Crystal record: Zn4CdS4Te (I4/m)

This crystal was built from Pb4HgS4Te (I4/m; itself made from PbS by substitution) by replacing Hg by Cd, then replacing Pb by Zn.

Method
VASP relaxed the cell in r2SCAN, with PBE PAW potentials (S, Zn, Cd, Te), a 450 eV cutoff, Gaussian smearing of 0.1 eV. A copy was also relaxed with PBEsol (VASP), the machine-learned potential SevenNet-l3i5 and SG4 (VASP).

Computing times, on virtual CPUs of a shared Intel Xeon server
Method | k-points | One run
r2SCAN (VASP) | 6×6×6 | not given
r2SCAN (GPAW) | 6×6×6 | 9.9 min on 8 CPUs
PBEsol (VASP) | 6×6×6 | not given
SG4 (VASP) | 6×6×6 | not given
HSE06 (VASP) | 6×6×6 | not given
SevenNet-l3i5 | n/a | under 1 s on 1 CPU
One run is the wall time to compute the 10-atom cell from scratch, at fixed geometry with those k-points, plus any analysis of its bands, orbitals and charges, which differs between methods. HSE06 (VASP) takes its exact exchange from every second k-point along each axis.

A machine-learned potential finds that this structure, once disturbed, distorts and gains at least 167 meV per atom. The formation energy's elemental references include the S8 molecule. SG4 is a GGA for solids, built on the semiclassical atom's expansion to fourth order. The density of states is a broadened average over interpolated bands, and can be 20% or more from the value at the Fermi level itself.

Structure
The crystal is tetragonal (I4/m). Its primitive cell in extended XYZ format, in Å:
10
Lattice="-4.1337 -2.7347 4.1337 4.1337 -2.7347 -4.1337 4.1337 2.7347 4.1337" pbc="T T T"
S 1.512 0 5.034
S 3.233 0 1.512
S 0.901 -2.735 2.622
S 2.622 -2.735 -0.901
Te 0 0 0
Cd 0 -2.735 0
Zn 5.581 0 0.934
Zn 3.2 -2.735 1.448
Zn 0.934 0 2.686
Zn -1.448 -2.735 3.2

Stability
At 0 K, SevenNet-l3i5 finds it unstable, with imaginary vibration at the zone centre (down to 153i cm⁻¹).

Properties
Property | Method and value
Formation energy (eV/atom) | r2SCAN gives −0.525, PBEsol gives −0.406, SevenNet-l3i5 gives −0.405, SG4 gives −0.376
Volume per atom (Å³) | r2SCAN gives 18.69, PBEsol gives 18.14, SevenNet-l3i5 gives 19.20, SG4 gives 17.98
Density of states at E_F (states/eV per atom) | r2SCAN gives 0.13, PBEsol gives 0.20, SG4 gives 0.19

It has no band gap in r2SCAN, and the states at the Fermi level are mainly S p and Te p.